Relaxed structures: TiIrCoGe

Films of TiIrCoGe with (100) faces were cut to different thicknesses. Each has the bulk's composition, and bare surfaces. The in-plane lattice was held at the bulk's, and all atoms relaxed.

The (100) surface of TiIrCoGe (I-4m2), 3.8 Å film, relaxed in r2SCAN:
8
Lattice="7.0912 0 0 0 3.8726 0 0 0 14.9234" pbc="T T F"
Ge 0.098 1.936 6.313
Ti 3.02 1.936 6.417
Co 5.973 0 6.476
Ir 1.546 0 6.894
Ir 5.091 1.936 8.029
Co 2.427 1.936 8.447
Ti 6.565 0 8.507
Ge 3.644 0 8.611

The (100) surface of TiIrCoGe (I-4m2), 3.8 Å film, relaxed in PBEsol:
8
Lattice="7.0932 0 0 0 3.8468 0 0 0 14.9234" pbc="T T F"
Ge 0.1 1.923 6.292
Ti 3.035 1.923 6.421
Co 5.959 0 6.472
Ir 1.546 0 6.892
Ir 5.093 1.923 8.031
Ti 6.581 0 8.502
Co 2.412 1.923 8.452
Ge 3.647 0 8.632

The (100) surface of TiIrCoGe (I-4m2), 3.8 Å film, relaxed in r2SCAN+rVV10:
8
Lattice="7.0727 0 0 0 3.8615 0 0 0 14.9234" pbc="T T F"
Ge 0.093 1.931 6.311
Ti 3.03 1.931 6.416
Co 5.942 0 6.478
Ir 1.544 0 6.883
Ir 5.08 1.931 8.041
Co 2.406 1.931 8.445
Ti 6.567 0 8.508
Ge 3.629 0 8.613

The (100) surface of TiIrCoGe (I-4m2), 5.8 Å film, relaxed in r2SCAN:
12
Lattice="7.0912 0 0 0 3.8726 0 0 0 16.8468" pbc="T T F"
Ge 0.022 1.936 6.263
Ti 3.323 1.936 6.379
Ir 1.709 0 6.569
Co 5.768 0 6.571
Ge 3.48 0 8.423
Ti 6.96 0 8.423
Co 1.918 1.936 8.423
Ir 4.999 1.936 8.423
Ir 1.709 0 10.278
Co 5.768 0 10.276
Ti 3.323 1.936 10.468
Ge 0.022 1.936 10.584

The (100) surface of TiIrCoGe (I-4m2), 5.8 Å film, relaxed in PBEsol:
12
Lattice="7.0932 0 0 0 3.8468 0 0 0 16.8468" pbc="T T F"
Ge 0.002 1.923 6.289
Ti 3.353 1.923 6.391
Ir 1.712 0 6.579
Co 5.718 0 6.594
Ge 3.494 0 8.423
Ti 6.978 0 8.423
Co 1.933 1.923 8.423
Ir 5.036 1.923 8.423
Ir 1.712 0 10.268
Co 5.718 0 10.253
Ti 3.353 1.923 10.456
Ge 0.002 1.923 10.558

The (100) surface of TiIrCoGe (I-4m2), 5.8 Å film, relaxed in r2SCAN+rVV10:
12
Lattice="7.0727 0 0 0 3.8615 0 0 0 16.8468" pbc="T T F"
Ge 0.005 1.931 6.268
Ti 3.345 1.931 6.379
Ir 1.705 0 6.577
Co 5.711 0 6.58
Ge 3.48 0 8.423
Ti 6.948 0 8.423
Co 1.931 1.931 8.423
Ir 5.008 1.931 8.423
Ir 1.705 0 10.269
Co 5.711 0 10.267
Ti 3.345 1.931 10.468
Ge 0.005 1.931 10.578

The (100) surface of TiIrCoGe (I-4m2), 7.7 Å film, relaxed in r2SCAN:
16
Lattice="7.0912 0 0 0 3.8726 0 0 0 18.7702" pbc="T T F"
Ge 6.868 1.936 6.228
Ti 3.723 1.936 6.366
Ir 1.633 0 6.533
Co 5.351 0 6.646
Ge 3.502 0 8.34
Co 1.986 1.936 8.332
Ti 0.025 0 8.381
Ir 5.277 1.936 8.449
Ir 1.731 0 10.321
Co 5.532 0 10.438
Ti 3.57 1.936 10.39
Ge 7.048 1.936 10.43
Co 1.805 1.936 12.125
Ir 5.179 1.936 12.237
Ti 0.177 0 12.404
Ge 3.322 0 12.542

The (100) surface of TiIrCoGe (I-4m2), 7.7 Å film, relaxed in PBEsol:
16
Lattice="7.0932 0 0 0 3.8468 0 0 0 18.7702" pbc="T T F"
Ge 6.909 1.923 6.268
Ti 3.684 1.923 6.384
Ir 1.662 0 6.547
Co 5.342 0 6.664
Co 1.984 1.923 8.347
Ti 0.019 0 8.38
Ge 3.507 0 8.364
Ir 5.266 1.923 8.451
Ir 1.72 0 10.32
Co 5.53 0 10.423
Ti 3.565 1.923 10.39
Ge 7.054 1.923 10.406
Co 1.796 1.923 12.107
Ir 5.208 1.923 12.223
Ti 0.138 0 12.386
Ge 3.362 0 12.502

The (100) surface of TiIrCoGe (I-4m2), 7.7 Å film, relaxed in r2SCAN+rVV10:
16
Lattice="7.0727 0 0 0 3.8615 0 0 0 18.7702" pbc="T T F"
Ge 6.863 1.931 6.24
Ti 3.69 1.931 6.367
Ir 1.65 0 6.538
Co 5.344 0 6.648
Co 1.97 1.931 8.342
Ti 0.021 0 8.38
Ge 3.498 0 8.351
Ir 5.256 1.931 8.45
Ir 1.719 0 10.32
Co 5.507 0 10.428
Ti 3.557 1.931 10.39
Ge 7.034 1.931 10.419
Co 1.807 1.931 12.122
Ir 5.186 1.931 12.232
Ti 0.154 0 12.404
Ge 3.327 0 12.53

The (100) surface of TiIrCoGe (I-4m2), 9.6 Å film, relaxed in r2SCAN:
20
Lattice="7.0912 0 0 0 3.8726 0 0 0 20.6936" pbc="T T F"
Ge 0.104 1.936 6.243
Ti 3.27 1.936 6.334
Ir 1.713 0 6.564
Co 5.833 0 6.598
Ge 3.512 0 8.316
Ir 5.113 1.936 8.316
Ti 7.029 0 8.439
Co 1.805 1.936 8.42
Ir 1.834 0 10.347
Co 5.333 0 10.347
Ti 3.533 1.936 10.347
Ge 6.999 1.936 10.347
Ti 7.029 0 12.255
Co 1.805 1.936 12.274
Ge 3.512 0 12.377
Ir 5.113 1.936 12.378
Ir 1.713 0 14.13
Co 5.833 0 14.096
Ti 3.27 1.936 14.36
Ge 0.104 1.936 14.45

The (100) surface of TiIrCoGe (I-4m2), 9.6 Å film, relaxed in PBEsol:
20
Lattice="7.0932 0 0 0 3.8468 0 0 0 20.6936" pbc="T T F"
Ge 0.081 1.923 6.28
Ti 3.303 1.923 6.365
Ir 1.719 0 6.581
Co 5.793 0 6.612
Ge 3.514 0 8.339
Ir 5.129 1.923 8.335
Ti 7.034 0 8.444
Co 1.818 1.923 8.427
Ir 1.818 0 10.347
Co 5.341 0 10.347
Ti 3.535 1.923 10.347
Ge 7.003 1.923 10.347
Ti 7.034 0 12.249
Co 1.818 1.923 12.267
Ge 3.514 0 12.355
Ir 5.129 1.923 12.358
Ir 1.719 0 14.113
Co 5.793 0 14.081
Ti 3.303 1.923 14.329
Ge 0.081 1.923 14.414

The (100) surface of TiIrCoGe (I-4m2), 9.6 Å film, relaxed in r2SCAN+rVV10:
20
Lattice="7.0727 0 0 0 3.8615 0 0 0 20.6936" pbc="T T F"
Ge 0.09 1.931 6.255
Ti 3.287 1.931 6.334
Ir 1.71 0 6.571
Co 5.772 0 6.605
Ge 3.506 0 8.322
Ir 5.116 1.931 8.332
Ti 7.015 0 8.44
Co 1.812 1.931 8.423
Ir 1.819 0 10.347
Co 5.318 0 10.347
Ti 3.525 1.931 10.347
Ge 6.985 1.931 10.347
Ti 7.015 0 12.254
Co 1.812 1.931 12.271
Ge 3.506 0 12.371
Ir 5.116 1.931 12.361
Ir 1.71 0 14.123
Co 5.772 0 14.088
Ge 0.09 1.931 14.439
Ti 3.287 1.931 14.359
